Trigonal Sn4Si7C from first principles

The starting structure is that of Si (Fd-3m), with 1/12 of the Si replaced by C and 1/3 of the Si replaced by Sn in one ordered arrangement.

r2SCAN: meta-GGA DFT (our DFT code), gave the structure
HSE06: hybrid DFT (our DFT code), relaxed for itself
PBEsol: plane-wave DFT (our DFT code), relaxed for itself
PET-MAD-S 1.6: machine-learned potential, relaxed for itself

Computing times, on virtual CPUs of a shared Intel Xeon server
Method | k-points | One run
r2SCAN (our DFT code) | 9×9×2 | 3.3 min on 1 CPU
r2SCAN (GPAW) | 9×9×2 | not given
PBEsol (our DFT code) | 9×9×2 | 3.1 min on 1 CPU
MGGAC (VASP) | 9×9×2 | not given
r2SCAN+SOC (our DFT code) | 9×9×2 | 4 min on 2 CPUs
HSE06 (our DFT code) | 9×9×2 | 3.3 min on 6 CPUs
PET-MAD-S 1.6 | n/a | under 1 s on 1 CPU
One run is the wall time to compute the 12-atom cell from scratch, at fixed geometry with those k-points, plus any analysis of its bands, orbitals and charges, which differs between methods.

A machine-learned potential finds that this structure, once disturbed, distorts and gains at least 120 meV per atom. The formation energy's elemental references include diamond-cubic C. HSE06 tends to make a metal's bands too wide and its moments too large, so a GGA is often nearer to measurement. The density of states is a broadened average over interpolated bands, and can be 20% or more from the value at the Fermi level itself.

The crystal is trigonal, P3m1 (No. 156), with a = 4.026 Å, c = 19.864 Å. Its sites are C 1b (1/3, 2/3, 0.2894); Si 1c (2/3, 1/3, 0.0834), 1a (0, 0, 0.2648), 1c (2/3, 1/3, 0.4509), 1a (0, 0, 0.6306), 1b (1/3, 2/3, 0.7850), 1a (0, 0, 0.7486), 1c (2/3, 1/3, 0.9664); Sn 1a (0, 0, 0.1341), 1b (1/3, 2/3, 0.4004), 1c (2/3, 1/3, 0.5804), 1b (1/3, 2/3, 0.9160).

Method | Formation energy (eV/atom) | Volume per atom (Å³) | Bulk modulus (GPa) | Density of states within 0.4 eV of E_F (states/eV per atom)
r2SCAN | 0.444 | 23.23 | n/a | 0.12
HSE06 | 0.469 | 23.09 | n/a | 0.07
PBEsol | 0.428 | 22.91 | 71 | 0.17
PET-MAD-S 1.6 | 0.451 | 23.18 | 69 | n/a

It has no band gap in r2SCAN, and the states at the Fermi level are mainly Si p and Sn p. It has none in HSE06 either.

At 0 K, PET-MAD-S 1.6 finds it unstable, with imaginary vibration in a supercell of 48 atoms (down to 190i cm⁻¹). In r2SCAN it is unstable against its elements.